Relaxed structures: KVS2O8

One point defect at a time was put into KVS2O8: O vacancy (4-fold site); O interstitial. The perfect cell has 36 atoms. Its lattice was held, and the atoms relaxed.

KVS2O8 (R-3), spin-polarized, relaxed in PBEsol:
{"group": "R-3", "cell": {"a": 4.792, "c": 24.213}, "sites": [["K", "3a", 0, 0, 0], ["O", "6c", 0, 0, 0.2966], ["O", "18f", 0.025, 0.6361, 0.8821], ["S", "6c", 0, 0, 0.2363], ["V", "3b", 0, 0, 0.5]]}

A neutral O vacancy (4-fold site) in KVS2O8 (R-3), 36-atom cell, spin-polarized, relaxed in PBEsol:
35
Lattice="7.1887 -4.1504 0 7.1887 4.1504 0 2.3962 1.3835 8.071" pbc="T T T"
O 9.627 -2.708 0.895
O 12.02 1.334 0.888
S 7.14 1.378 2.268
S 9.595 -2.74 2.36
S 11.997 1.365 2.354
O 1.788 0.123 2.808
O 8.586 1.539 2.781
O 11.176 2.535 2.802
O 8.784 -1.594 2.871
O 6.598 0.079 2.891
O 11.395 0.101 2.876
O 3.795 1.507 2.899
O 13.394 1.502 2.869
O 6.335 2.526 2.907
V 7.183 -1.365 4.046
V 9.562 2.753 3.954
V 4.807 2.761 4.077
O 3.368 -0.145 5.15
O 10.174 1.29 5.154
O 14.976 1.279 5.224
O 8.009 2.99 5.174
O 5.594 -1.163 5.256
O 10.403 -1.131 5.282
O 8.176 -0.124 5.272
O 12.99 -0.142 5.303
O 5.348 1.268 5.321
S 4.737 -0.035 5.736
S 9.589 0.045 5.733
S 7.231 4.135 5.732
O 4.649 -0.087 7.2
O 9.611 0.129 7.196
O 7.312 4.112 7.194
K 9.613 -2.574 8.029
K 7.019 1.27 7.98
K 12.156 1.306 8.012

A neutral O interstitial in KVS2O8 (R-3), 36-atom cell, spin-polarized, relaxed in PBEsol:
37
Lattice="7.1887 -4.1504 0 7.1887 4.1504 0 2.3962 1.3835 8.071" pbc="T T T"
K 4.773 -0.134 0.31
K 9.538 -0.138 0.282
O 7.085 1.007 1.027
O 2.357 1.229 1.043
O 12.116 1.244 1.017
O 7.514 3.37 1.397
S 7.352 2.069 1.982
S 12.031 1.196 2.469
S 2.376 1.307 2.489
O 8.618 1.661 2.753
O 11.397 -0.097 2.903
O 3.802 1.42 2.947
O 11.203 2.358 2.94
O 8.764 -1.673 2.964
O 6.283 2.174 3.04
O 6.42 -0.364 3.116
O 13.376 1.249 3.118
O 1.841 0.102 3.173
V 7.097 -1.429 4.037
V 4.815 2.586 4.108
V 9.588 2.656 4.066
O 10.183 1.123 5.077
O 10.405 -1.272 5.245
O 12.957 -0.365 5.288
O 8.183 -0.287 5.264
O 14.892 1.089 5.347
O 8.015 2.815 5.257
O 10.606 3.779 5.342
O 5.678 -1.318 5.434
O 5.336 1.112 5.353
S 9.593 -0.09 5.702
S 7.174 3.936 5.806
S 4.808 -0.184 5.88
O 9.645 0.017 7.152
O 4.771 -0.158 7.332
O 7.15 3.864 7.262
K 9.392 -2.65 7.355
